Relaxed structures: CaRuO4

Biaxial strain was applied to CaRuO4 in the (001) plane. Positive strain is tensile. Indices refer to the conventional cell of the ordered crystal (I41/a). The atoms and the rest of the lattice relaxed, so that the only stress is the imposed one.

CaRuO4 (I41/a), spin-polarized, relaxed in HSE06:
{"group": "I4_1/a", "origin": 2, "cell": {"a": 5.205, "c": 11.579}, "sites": [["Ca", "4a", 0, 0.25, 0.125], ["O", "16f", 0.1461, 0.4948, 0.7067], ["Ru", "4b", 0, 0.25, 0.625]]}

CaRuO4 (I41/a), spin-polarized, relaxed in r2SCAN:
{"group": "I4_1/a", "origin": 2, "cell": {"a": 5.196, "c": 11.45}, "sites": [["Ca", "4b", 0, 0.25, 0.625], ["O", "16f", 0.1512, 0.4955, 0.2084], ["Ru", "4a", 0, 0.25, 0.125]]}

CaRuO4 (I41/a), spin-polarized, relaxed in r2SCAN+rVV10:
{"group": "I4_1/a", "origin": 2, "cell": {"a": 5.173, "c": 11.362}, "sites": [["Ca", "4b", 0, 0.25, 0.625], ["O", "16f", 0.1534, 0.4954, 0.2091], ["Ru", "4a", 0, 0.25, 0.125]]}

CaRuO4 (I41/a), -1% biaxial strain in the (001) plane, spin-polarized, relaxed in HSE06:
{"group": "I4_1/a", "origin": 2, "cell": {"a": 5.153, "c": 11.68}, "sites": [["Ca", "4a", 0, 0.25, 0.125], ["O", "16f", 0.1477, 0.4963, 0.7063], ["Ru", "4b", 0, 0.25, 0.625]]}

CaRuO4 (I41/a), -1% biaxial strain in the (001) plane, spin-polarized, relaxed in PBEsol:
{"group": "I4_1/a", "origin": 2, "cell": {"a": 5.128, "c": 11.439}, "sites": [["Ca", "4a", 0, 0.25, 0.125], ["O", "16f", 0.154, 0.4974, 0.7089], ["Ru", "4b", 0, 0.25, 0.625]]}

CaRuO4 (I41/a), -1% biaxial strain in the (001) plane, spin-polarized, relaxed in r2SCAN:
{"group": "I4_1/a", "origin": 2, "cell": {"a": 5.144, "c": 11.548}, "sites": [["Ca", "4b", 0, 0.25, 0.625], ["O", "16f", 0.1524, 0.497, 0.2081], ["Ru", "4a", 0, 0.25, 0.125]]}

CaRuO4 (I41/a), -1% biaxial strain in the (001) plane, spin-polarized, relaxed in r2SCAN+rVV10:
{"group": "I4_1/a", "origin": 2, "cell": {"a": 5.121, "c": 11.457}, "sites": [["Ca", "4a", 0, 0.25, 0.125], ["O", "16f", 0.1543, 0.497, 0.7089], ["Ru", "4b", 0, 0.25, 0.625]]}

CaRuO4 (I41/a), -0.5% biaxial strain in the (001) plane, spin-polarized, relaxed in HSE06:
{"group": "I4_1/a", "origin": 2, "cell": {"a": 5.179, "c": 11.629}, "sites": [["Ca", "4b", 0, 0.25, 0.625], ["O", "16f", 0.1469, 0.4956, 0.2065], ["Ru", "4a", 0, 0.25, 0.125]]}

CaRuO4 (I41/a), -0.5% biaxial strain in the (001) plane, spin-polarized, relaxed in PBEsol:
{"group": "I4_1/a", "origin": 2, "cell": {"a": 5.154, "c": 11.389}, "sites": [["Ca", "4a", 0, 0.25, 0.125], ["O", "16f", 0.1536, 0.4966, 0.709], ["Ru", "4b", 0, 0.25, 0.625]]}

CaRuO4 (I41/a), -0.5% biaxial strain in the (001) plane, spin-polarized, relaxed in r2SCAN:
{"group": "I4_1/a", "origin": 2, "cell": {"a": 5.17, "c": 11.496}, "sites": [["Ca", "4a", 0, 0.25, 0.125], ["O", "16f", 0.1519, 0.4962, 0.7083], ["Ru", "4b", 0, 0.25, 0.625]]}

CaRuO4 (I41/a), -0.5% biaxial strain in the (001) plane, spin-polarized, relaxed in r2SCAN+rVV10:
{"group": "I4_1/a", "origin": 2, "cell": {"a": 5.147, "c": 11.409}, "sites": [["Ca", "4a", 0, 0.25, 0.125], ["O", "16f", 0.1539, 0.4962, 0.709], ["Ru", "4b", 0, 0.25, 0.625]]}

CaRuO4 (I41/a), +0.5% biaxial strain in the (001) plane, spin-polarized, relaxed in HSE06:
{"group": "I4_1/a", "origin": 2, "cell": {"a": 5.231, "c": 11.532}, "sites": [["Ca", "4a", 0, 0.25, 0.125], ["O", "16f", 0.1451, 0.4941, 0.7069], ["Ru", "4b", 0, 0.25, 0.625]]}

CaRuO4 (I41/a), +0.5% biaxial strain in the (001) plane, spin-polarized, relaxed in PBEsol:
{"group": "I4_1/a", "origin": 2, "cell": {"a": 5.206, "c": 11.29}, "sites": [["Ca", "4b", 0, 0.25, 0.625], ["O", "16f", 0.1524, 0.4951, 0.2093], ["Ru", "4a", 0, 0.25, 0.125]]}

CaRuO4 (I41/a), +0.5% biaxial strain in the (001) plane, spin-polarized, relaxed in r2SCAN:
{"group": "I4_1/a", "origin": 2, "cell": {"a": 5.222, "c": 11.403}, "sites": [["Ca", "4b", 0, 0.25, 0.625], ["O", "16f", 0.1505, 0.4947, 0.2086], ["Ru", "4a", 0, 0.25, 0.125]]}

CaRuO4 (I41/a), +0.5% biaxial strain in the (001) plane, spin-polarized, relaxed in r2SCAN+rVV10:
{"group": "I4_1/a", "origin": 2, "cell": {"a": 5.199, "c": 11.316}, "sites": [["Ca", "4a", 0, 0.25, 0.125], ["O", "16f", 0.1528, 0.4947, 0.7092], ["Ru", "4b", 0, 0.25, 0.625]]}

CaRuO4 (I41/a), +1% biaxial strain in the (001) plane, spin-polarized, relaxed in HSE06:
{"group": "I4_1/a", "origin": 2, "cell": {"a": 5.257, "c": 11.485}, "sites": [["Ca", "4a", 0, 0.25, 0.125], ["O", "16f", 0.1441, 0.4934, 0.7072], ["Ru", "4b", 0, 0.25, 0.625]]}

CaRuO4 (I41/a), +1% biaxial strain in the (001) plane, spin-polarized, relaxed in PBEsol:
{"group": "I4_1/a", "origin": 2, "cell": {"a": 5.231, "c": 11.244}, "sites": [["Ca", "4b", 0, 0.25, 0.625], ["O", "16f", 0.1516, 0.4944, 0.2095], ["Ru", "4a", 0, 0.25, 0.125]]}

CaRuO4 (I41/a), +1% biaxial strain in the (001) plane, spin-polarized, relaxed in r2SCAN:
{"group": "I4_1/a", "origin": 2, "cell": {"a": 5.248, "c": 11.359}, "sites": [["Ca", "4a", 0, 0.25, 0.125], ["O", "16f", 0.1497, 0.494, 0.7087], ["Ru", "4b", 0, 0.25, 0.625]]}

CaRuO4 (I41/a), +1% biaxial strain in the (001) plane, spin-polarized, relaxed in r2SCAN+rVV10:
{"group": "I4_1/a", "origin": 2, "cell": {"a": 5.224, "c": 11.272}, "sites": [["Ca", "4a", 0, 0.25, 0.125], ["O", "16f", 0.1521, 0.494, 0.7094], ["Ru", "4b", 0, 0.25, 0.625]]}

CaRuO4 (I41/a), +1% biaxial strain in the (001) plane, other dimensions held, spin-polarized, relaxed in HSE06:
{"group": "I4_1/a", "origin": 2, "cell": {"a": 5.257, "c": 11.579}, "sites": [["Ca", "4a", 0, 0.25, 0.125], ["O", "16f", 0.1435, 0.4937, 0.7066], ["Ru", "4b", 0, 0.25, 0.625]]}

CaRuO4 (I41/a), +1% biaxial strain in the (001) plane, other dimensions held, spin-polarized, relaxed in PBEsol:
{"group": "I4_1/a", "origin": 2, "cell": {"a": 5.231, "c": 11.338}, "sites": [["Ca", "4b", 0, 0.25, 0.625], ["O", "16f", 0.1505, 0.495, 0.2089], ["Ru", "4a", 0, 0.25, 0.125]]}

CaRuO4 (I41/a), +1% biaxial strain in the (001) plane, other dimensions held, spin-polarized, relaxed in r2SCAN:
{"group": "I4_1/a", "origin": 2, "cell": {"a": 5.248, "c": 11.451}, "sites": [["Ca", "4a", 0, 0.25, 0.125], ["O", "16f", 0.1488, 0.4945, 0.7082], ["Ru", "4b", 0, 0.25, 0.625]]}

CaRuO4 (I41/a), +1% biaxial strain in the (001) plane, other dimensions held, spin-polarized, relaxed in r2SCAN+rVV10:
{"group": "I4_1/a", "origin": 2, "cell": {"a": 5.224, "c": 11.362}, "sites": [["Ca", "4a", 0, 0.25, 0.125], ["O", "16f", 0.1511, 0.4945, 0.7089], ["Ru", "4b", 0, 0.25, 0.625]]}
